Relaxed structures: WPF

In WPF, every F atom was replaced by H or Cl. Each began in the structure of WPF, and the atoms and the lattice relaxed within its symmetry.

WPF (P-6m2), unstable to distortion according to a learned potential, relaxed in rev-vdW-DF2 (VASP):
{"group": "P-6m2", "cell": {"a": 2.829, "c": 12.964}, "sites": [["F", "2g", 0, 0, 0.1252], ["P", "2i", "2/3", "1/3", 0.3508], ["W", "1b", 0, 0, 0.5], ["W", "1e", "2/3", "1/3", 0]]}

WPCl (P-6m2), unstable to distortion according to a learned potential, relaxed in rev-vdW-DF2 (VASP):
{"group": "P-6m2", "cell": {"a": 3.029, "c": 13.214}, "sites": [["Cl", "2g", 0, 0, 0.139], ["P", "2i", "2/3", "1/3", 0.3656], ["W", "1b", 0, 0, 0.5], ["W", "1e", "2/3", "1/3", 0]]}

WPH (P-6m2), held on the lattice of WPF, relaxed in rev-vdW-DF2 (VASP):
{"group": "P-6m2", "cell": {"a": 2.829, "c": 12.961}, "sites": [["H", "2g", 0, 0, 0.0876], ["P", "2i", "2/3", "1/3", 0.3506], ["W", "1b", 0, 0, 0.5], ["W", "1e", "2/3", "1/3", 0]]}
